Tetragonal Mn2FeCoPt2Ni2 from first principles

This crystal was modelled from MnFePdNi (P4mm; itself made from NiFe by substitution) by replacing Pd by Pt, then making a 1 + 1 superlattice of Fe and Co (001) planes.

Method
The geometry is from PBEsol (VASP, 500 eV cutoff) under symmetry constraints. Single-point runs followed with r2SCAN+rVV10 (VASP). Values from the machine-learned potential SevenNet-l3i5 follow a separate relaxation.

Computing times, on virtual CPUs of a shared server
Method | k-points | One run
PBEsol (VASP) | 14×14×3 | 3 min on 8 CPUs
r2SCAN+rVV10 (VASP) | 14×14×3 | 27 min on 6 CPUs
SevenNet-l3i5 | n/a | under 1 s on 1 CPU
One run is the wall time to compute the 8-atom cell from scratch, at fixed geometry with those k-points, plus any analysis of its bands, orbitals and charges, which differs between methods.

The density of states is a broadened average over interpolated bands, and can be 20% or more from the value at the Fermi level itself. The formation energy's elemental references include antiferromagnetic fcc Mn. Bulk Mn2FeCoPt2Ni2 (1 + 1 superlattice) was computed with parallel spins. At its relaxed geometry under PBEsol, one antiparallel start ends within 15 meV per magnetic atom, so the true order is left open.

Properties
Property | Method and value
Formation energy (eV/atom) | PBEsol gives −0.043, SevenNet-l3i5 gives −0.072
Spin moment per atom (μB) | PBEsol gives 1.68, r2SCAN+rVV10 gives 1.82
Volume per atom (Å³) | PBEsol gives 12.45, SevenNet-l3i5 gives 12.28
Density of states within 0.4 eV of E_F (states/eV per atom) | PBEsol gives 1.07, r2SCAN+rVV10 gives 0.62

It has no band gap in PBEsol.

Stability
At 0 K, SevenNet-l3i5 finds it unstable, with imaginary vibration at the zone centre (down to 81i cm⁻¹).

Structure
The crystal is tetragonal (P4mm). Its primitive cell in extended XYZ format, in Å:
8
Lattice="2.6624 0 0 0 2.6624 0 0 0 14.0511" pbc="T T T"
Mn 0 0 6.881
Mn 0 0 13.937
Co 0 0 3.644
Fe 0 0 10.666
Ni 1.331 1.331 5.202
Ni 1.331 1.331 12.273
Pt 1.331 1.331 1.822
Pt 1.331 1.331 8.806